Relaxed structures: Sc4CSb2

In Sc4CSb2, every Sb atom was replaced by P, As or Pb. Each began in the structure of Sc4CSb2, and the atoms and the lattice relaxed within its symmetry.

Sc4CSb2 (I4/mmm), relaxed in PBEsol (our DFT code):
{"group": "I4/mmm", "cell": {"a": 4.401, "c": 14.645}, "sites": [["C", "2a", 0, 0, 0], ["Sb", "4e", 0, 0, 0.3553], ["Sc", "4c", 0, 0.5, 0], ["Sc", "4e", 0, 0, 0.1539]]}

Sc4CSb2 (I4/mmm), relaxed in LDA (Quantum ESPRESSO):
{"group": "I4/mmm", "cell": {"a": 4.355, "c": 14.496}, "sites": [["C", "2a", 0, 0, 0], ["Sb", "4e", 0, 0, 0.3553], ["Sc", "4c", 0, 0.5, 0], ["Sc", "4e", 0, 0, 0.1542]]}

Sc4CSb2 (I4/mmm), relaxed in OFR2 (VASP):
{"group": "I4/mmm", "cell": {"a": 4.424, "c": 14.692}, "sites": [["C", "2a", 0, 0, 0], ["Sb", "4e", 0, 0, 0.3553], ["Sc", "4c", 0, 0.5, 0], ["Sc", "4e", 0, 0, 0.1546]]}

Sc4CSb2 (I4/mmm), relaxed in r2SCAN+SOC (our DFT code):
{"group": "I4/mmm", "cell": {"a": 4.452, "c": 14.785}, "sites": [["C", "2a", 0, 0, 0], ["Sb", "4e", 0, 0, 0.3553], ["Sc", "4c", 0, 0.5, 0], ["Sc", "4e", 0, 0, 0.1532]]}

Sc4CSb2 (I4/mmm), relaxed in HSE06 (our DFT code):
{"group": "I4/mmm", "cell": {"a": 4.443, "c": 14.734}, "sites": [["C", "2a", 0, 0, 0], ["Sb", "4e", 0, 0, 0.3552], ["Sc", "4c", 0, 0.5, 0], ["Sc", "4e", 0, 0, 0.1533]]}

Sc4CSb2 (I4/mmm), relaxed in HSEsol (our DFT code):
{"group": "I4/mmm", "cell": {"a": 4.405, "c": 14.613}, "sites": [["C", "2a", 0, 0, 0], ["Sb", "4e", 0, 0, 0.3553], ["Sc", "4c", 0, 0.5, 0], ["Sc", "4e", 0, 0, 0.1537]]}

Sc4CSb2 (I4/mmm), relaxed in WC (SIESTA):
{"group": "I4/mmm", "cell": {"a": 4.417, "c": 14.693}, "sites": [["C", "2a", 0, 0, 0], ["Sb", "4e", 0, 0, 0.355], ["Sc", "4c", 0, 0.5, 0], ["Sc", "4e", 0, 0, 0.1537]]}

Sc4CP2 (I4/mmm), unstable to distortion according to a learned potential, relaxed in PBEsol (our DFT code):
{"group": "I4/mmm", "cell": {"a": 4.227, "c": 13.528}, "sites": [["C", "2a", 0, 0, 0], ["P", "4e", 0, 0, 0.3618], ["Sc", "4c", 0, 0.5, 0], ["Sc", "4e", 0, 0, 0.1674]]}

Sc4CP2 (I4/mmm), unstable to distortion according to a learned potential, relaxed in OFR2 (VASP):
{"group": "I4/mmm", "cell": {"a": 4.253, "c": 13.581}, "sites": [["C", "2a", 0, 0, 0], ["P", "4e", 0, 0, 0.3616], ["Sc", "4c", 0, 0.5, 0], ["Sc", "4e", 0, 0, 0.1678]]}

Sc4CP2 (I4/mmm), unstable to distortion according to a learned potential, relaxed in r2SCAN+SOC (our DFT code):
{"group": "I4/mmm", "cell": {"a": 4.27, "c": 13.641}, "sites": [["C", "2a", 0, 0, 0], ["P", "4e", 0, 0, 0.3613], ["Sc", "4c", 0, 0.5, 0], ["Sc", "4e", 0, 0, 0.167]]}

Sc4CP2 (I4/mmm), unstable to distortion according to a learned potential, relaxed in HSEsol (our DFT code):
{"group": "I4/mmm", "cell": {"a": 4.231, "c": 13.498}, "sites": [["C", "2a", 0, 0, 0], ["P", "4e", 0, 0, 0.3618], ["Sc", "4c", 0, 0.5, 0], ["Sc", "4e", 0, 0, 0.1673]]}

Sc4CP2 (I4/mmm), unstable to distortion according to a learned potential, relaxed in WC (SIESTA):
{"group": "I4/mmm", "cell": {"a": 4.239, "c": 13.569}, "sites": [["C", "2a", 0, 0, 0], ["P", "4e", 0, 0, 0.3614], ["Sc", "4c", 0, 0.5, 0], ["Sc", "4e", 0, 0, 0.1674]]}

Sc4CAs2 (I4/mmm), relaxed in PBEsol (our DFT code):
{"group": "I4/mmm", "cell": {"a": 4.283, "c": 13.851}, "sites": [["As", "4e", 0, 0, 0.3597], ["C", "2a", 0, 0, 0], ["Sc", "4c", 0, 0.5, 0], ["Sc", "4e", 0, 0, 0.1633]]}

Sc4CAs2 (I4/mmm), relaxed in OFR2 (VASP):
{"group": "I4/mmm", "cell": {"a": 4.304, "c": 13.889}, "sites": [["As", "4e", 0, 0, 0.3597], ["C", "2a", 0, 0, 0], ["Sc", "4c", 0, 0.5, 0], ["Sc", "4e", 0, 0, 0.1639]]}

Sc4CAs2 (I4/mmm), relaxed in r2SCAN+SOC (our DFT code):
{"group": "I4/mmm", "cell": {"a": 4.327, "c": 13.957}, "sites": [["As", "4e", 0, 0, 0.3595], ["C", "2a", 0, 0, 0], ["Sc", "4c", 0, 0.5, 0], ["Sc", "4e", 0, 0, 0.1629]]}

Sc4CAs2 (I4/mmm), relaxed in HSEsol (our DFT code):
{"group": "I4/mmm", "cell": {"a": 4.286, "c": 13.813}, "sites": [["As", "4e", 0, 0, 0.3599], ["C", "2a", 0, 0, 0], ["Sc", "4c", 0, 0.5, 0], ["Sc", "4e", 0, 0, 0.1632]]}

Sc4CAs2 (I4/mmm), relaxed in WC (SIESTA):
{"group": "I4/mmm", "cell": {"a": 4.298, "c": 13.899}, "sites": [["As", "4e", 0, 0, 0.3594], ["C", "2a", 0, 0, 0], ["Sc", "4c", 0, 0.5, 0], ["Sc", "4e", 0, 0, 0.1631]]}

Sc4CPb2 (I4/mmm), relaxed in PBEsol (our DFT code):
{"group": "I4/mmm", "cell": {"a": 4.439, "c": 14.938}, "sites": [["C", "2a", 0, 0, 0], ["Pb", "4e", 0, 0, 0.3551], ["Sc", "4c", 0, 0.5, 0], ["Sc", "4e", 0, 0, 0.1532]]}

Sc4CPb2 (I4/mmm), relaxed in LDA (Quantum ESPRESSO):
{"group": "I4/mmm", "cell": {"a": 4.39, "c": 14.755}, "sites": [["C", "2a", 0, 0, 0], ["Pb", "4e", 0, 0, 0.3554], ["Sc", "4c", 0, 0.5, 0], ["Sc", "4e", 0, 0, 0.1538]]}

Sc4CPb2 (I4/mmm), relaxed in OFR2 (VASP):
{"group": "I4/mmm", "cell": {"a": 4.453, "c": 14.95}, "sites": [["C", "2a", 0, 0, 0], ["Pb", "4e", 0, 0, 0.3553], ["Sc", "4c", 0, 0.5, 0], ["Sc", "4e", 0, 0, 0.1542]]}

Sc4CPb2 (I4/mmm), relaxed in r2SCAN+SOC (our DFT code):
{"group": "I4/mmm", "cell": {"a": 4.473, "c": 15.026}, "sites": [["C", "2a", 0, 0, 0], ["Pb", "4e", 0, 0, 0.3553], ["Sc", "4c", 0, 0.5, 0], ["Sc", "4e", 0, 0, 0.1537]]}

Sc4CPb2 (I4/mmm), relaxed in HSE06 (our DFT code):
{"group": "I4/mmm", "cell": {"a": 4.473, "c": 15.05}, "sites": [["C", "2a", 0, 0, 0], ["Pb", "4e", 0, 0, 0.3548], ["Sc", "4c", 0, 0.5, 0], ["Sc", "4e", 0, 0, 0.1528]]}

Sc4CPb2 (I4/mmm), relaxed in HSEsol (our DFT code):
{"group": "I4/mmm", "cell": {"a": 4.435, "c": 14.913}, "sites": [["C", "2a", 0, 0, 0], ["Pb", "4e", 0, 0, 0.3552], ["Sc", "4c", 0, 0.5, 0], ["Sc", "4e", 0, 0, 0.1534]]}

Sc4CPb2 (I4/mmm), relaxed in WC (SIESTA):
{"group": "I4/mmm", "cell": {"a": 4.453, "c": 14.994}, "sites": [["C", "2a", 0, 0, 0], ["Pb", "4e", 0, 0, 0.3548], ["Sc", "4c", 0, 0.5, 0], ["Sc", "4e", 0, 0, 0.1531]]}

Sc4CAs2 (I4/mmm), held on the lattice of Sc4CSb2, relaxed in r2SCAN (our DFT code):
{"group": "I4/mmm", "cell": {"a": 4.452, "c": 14.794}, "sites": [["As", "4e", 0, 0, 0.3605], ["C", "2a", 0, 0, 0], ["Sc", "4c", 0, 0.5, 0], ["Sc", "4e", 0, 0, 0.1567]]}

Sc4CAs2 (I4/mmm), held on the lattice of Sc4CSb2, relaxed in PBEsol (our DFT code):
{"group": "I4/mmm", "cell": {"a": 4.401, "c": 14.645}, "sites": [["As", "4e", 0, 0, 0.3606], ["C", "2a", 0, 0, 0], ["Sc", "4c", 0, 0.5, 0], ["Sc", "4e", 0, 0, 0.1577]]}

Sc4CAs2 (I4/mmm), held on the lattice of Sc4CSb2, relaxed in OFR2 (VASP):
{"group": "I4/mmm", "cell": {"a": 4.424, "c": 14.692}, "sites": [["As", "4e", 0, 0, 0.3603], ["C", "2a", 0, 0, 0], ["Sc", "4c", 0, 0.5, 0], ["Sc", "4e", 0, 0, 0.1585]]}

Sc4CAs2 (I4/mmm), held on the lattice of Sc4CSb2, relaxed in r2SCAN+SOC (our DFT code):
{"group": "I4/mmm", "cell": {"a": 4.452, "c": 14.785}, "sites": [["As", "4e", 0, 0, 0.3605], ["C", "2a", 0, 0, 0], ["Sc", "4c", 0, 0.5, 0], ["Sc", "4e", 0, 0, 0.1567]]}

Sc4CAs2 (I4/mmm), held on the lattice of Sc4CSb2, relaxed in HSEsol (our DFT code):
{"group": "I4/mmm", "cell": {"a": 4.405, "c": 14.614}, "sites": [["As", "4e", 0, 0, 0.3605], ["C", "2a", 0, 0, 0], ["Sc", "4c", 0, 0.5, 0], ["Sc", "4e", 0, 0, 0.1576]]}

Sc4CAs2 (I4/mmm), held on the lattice of Sc4CSb2, relaxed in WC (SIESTA):
{"group": "I4/mmm", "cell": {"a": 4.417, "c": 14.692}, "sites": [["As", "4e", 0, 0, 0.3603], ["C", "2a", 0, 0, 0], ["Sc", "4c", 0, 0.5, 0], ["Sc", "4e", 0, 0, 0.1576]]}
